Relaxed structures: Sn3Si5C6Ge2

The amount of N in Sn3Si5C6Ge2 was varied, by putting it in place of one C atom (site 3 of 6) in cells of 48 and 16 atoms. In each cell the atoms and the lattice relaxed.

Sn3Si5C6Ge2 (R3m), relaxed in rVV10:
{"group": "R3m", "cell": {"a": 3.322, "c": 78.454}, "sites": [["C", "3a", 0, 0, 0.0317], ["C", "3a", 0, 0, 0.1419], ["C", "3a", 0, 0, 0.2934], ["C", "3a", 0, 0, 0.6666], ["C", "3a", 0, 0, 0.7303], ["C", "3a", 0, 0, 0.9207], ["Ge", "3a", 0, 0, 0.4351], ["Ge", "3a", 0, 0, 0.5159], ["Si", "3a", 0, 0, 0.007], ["Si", "3a", 0, 0, 0.1181], ["Si", "3a", 0, 0, 0.4043], ["Si", "3a", 0, 0, 0.4838], ["Si", "3a", 0, 0, 0.7056], ["Sn", "3a", 0, 0, 0.2651], ["Sn", "3a", 0, 0, 0.6375], ["Sn", "3a", 0, 0, 0.8921]]}

N substituting for C (site 3 of 6) in Sn3Si5C6Ge2 (R3m), 5.56% N, relaxed in r2SCAN+rVV10:
48
Lattice="0.0004 5.677 0.0001 -4.9159 2.8382 0.0003 -1.6396 0.9466 25.7483" pbc="T T T"
C -3.278 1.901 0.019
C -4.91 4.727 0.019
C -1.646 4.727 0.019
Sn -4.921 4.734 2.233
Sn -1.634 4.734 2.233
Sn -3.277 7.564 2.233
C -1.639 0.946 3.101
N -3.277 3.785 3.063
C -4.916 6.623 3.101
Sn -1.639 0.946 5.313
Sn -4.916 6.623 5.313
Sn -3.277 3.784 5.407
C -1.622 2.829 6.142
C -3.277 5.696 6.142
C -4.932 8.505 6.142
Sn -4.914 2.839 8.385
Sn -1.639 2.839 8.385
Sn -3.276 5.675 8.385
Ge -5.35 4.981 11.682
Ge -1.204 4.98 11.681
Ge -3.276 7.068 11.681
Si -4.964 4.758 14.116
Si -1.589 4.758 14.116
Si -3.276 7.513 14.116
C -3.277 3.784 14.663
C -1.638 0.946 14.809
C -4.915 6.622 14.809
Si -3.276 3.784 16.549
Si -1.638 0.946 16.656
Si -4.915 6.622 16.656
Ge -3.277 1.923 17.872
Ge -4.888 4.714 17.872
Ge -1.665 4.715 17.872
Si -3.279 1.899 20.239
Si -4.913 4.729 20.239
Si -1.645 4.729 20.239
C -1.639 2.838 20.808
C -3.28 5.68 20.809
C -4.92 8.516 20.809
Si -1.639 2.839 22.709
Si -3.279 5.68 22.709
Si -4.919 8.515 22.709
C -3.278 3.785 23.29
C -4.918 6.626 23.293
C -1.642 6.624 23.293
Si -1.64 0.948 25.195
Si -3.28 3.786 25.194
Si -4.918 6.623 25.195

N substituting for C (site 3 of 6) in Sn3Si5C6Ge2 (R3m), 5.56% N, relaxed in rVV10:
48
Lattice="0.0003 5.7564 -0.0001 -4.9847 2.8779 -0.0003 -1.6604 0.9586 26.1758" pbc="T T T"
Sn -4.993 4.802 2.249
Sn -1.655 4.802 2.249
Sn -3.324 7.667 2.249
C -1.663 0.96 3.13
N -3.324 3.838 3.084
C -4.985 6.716 3.13
Sn -1.662 0.96 5.386
Sn -4.985 6.716 5.386
Sn -3.324 3.838 5.508
C -1.64 2.865 6.234
C -3.324 5.782 6.232
C -5.007 8.622 6.232
Sn -1.657 2.876 8.524
Sn -3.323 5.761 8.522
Sn -4.988 8.632 8.522
Ge -5.017 4.815 11.872
Ge -1.617 4.829 11.872
Ge -3.329 7.62 11.871
Si -4.986 4.797 14.381
Si -1.655 4.798 14.381
Si -3.321 7.669 14.38
C -1.659 0.958 15.045
C -3.32 3.836 15.033
C -4.983 6.714 15.045
Si -1.659 0.958 16.922
Si -3.32 3.836 16.913
Si -4.982 6.714 16.921
Ge -3.321 1.919 18.181
Ge -4.98 4.794 18.181
Ge -1.661 4.795 18.181
Si -3.323 1.919 20.586
Si -4.984 4.796 20.585
Si -1.661 4.796 20.586
C -4.985 2.878 21.163
C -1.661 2.878 21.163
C -3.323 5.756 21.163
Si -4.984 2.877 23.082
Si -1.661 2.878 23.082
Si -3.322 5.756 23.082
C -3.321 3.836 23.671
C -4.984 6.716 23.671
C -1.662 6.715 23.671
Si -1.66 0.96 25.594
Si -3.324 3.838 25.594
Si -4.984 6.714 25.594
C -4.984 2.885 26.168
C -6.64 5.752 26.168
C -3.329 5.753 26.168

N substituting for C (site 3 of 6) in Sn3Si5C6Ge2 (R3m), 16.7% N, relaxed in r2SCAN+rVV10:
16
Lattice="-1.6279 2.8196 0 1.6279 2.8196 0 -1.6279 -0.9399 -25.9217" pbc="T T T"
Sn -1.628 0.94 -23.713
N -1.628 2.82 -22.749
Sn -1.628 2.82 -20.485
C 0 1.88 -19.671
Sn 0 1.88 -17.428
Ge -1.628 0.94 -14.179
Si 0 3.759 -11.717
C -1.628 2.82 -11.065
Si -1.628 2.82 -9.206
Ge 0 3.759 -7.925
Si 0 3.759 -5.551
C 0 1.88 -4.988
Si 0 1.88 -3.078
C -1.628 2.82 -2.502
Si -1.628 2.82 -0.593
C 0 1.88 -0.042

N substituting for C (site 3 of 6) in Sn3Si5C6Ge2 (R3m), 16.7% N, relaxed in rVV10:
16
Lattice="-1.653 2.8631 0 1.653 2.8631 0 -1.653 -0.9544 -26.3773" pbc="T T T"
Sn -1.653 0.954 -24.144
N -1.653 2.863 -23.166
Sn -1.653 2.863 -20.832
C 0 1.909 -20.002
Sn 0 1.909 -17.727
Ge -1.653 0.954 -14.4
Si 0 3.817 -11.892
C -1.653 2.863 -11.228
Si -1.653 2.863 -9.353
Ge 0 3.817 -8.062
Si 0 3.817 -5.648
C 0 1.909 -5.076
Si 0 1.909 -3.146
C -1.653 2.863 -2.567
Si -1.653 2.863 -0.637
C 0 1.909 -0.088
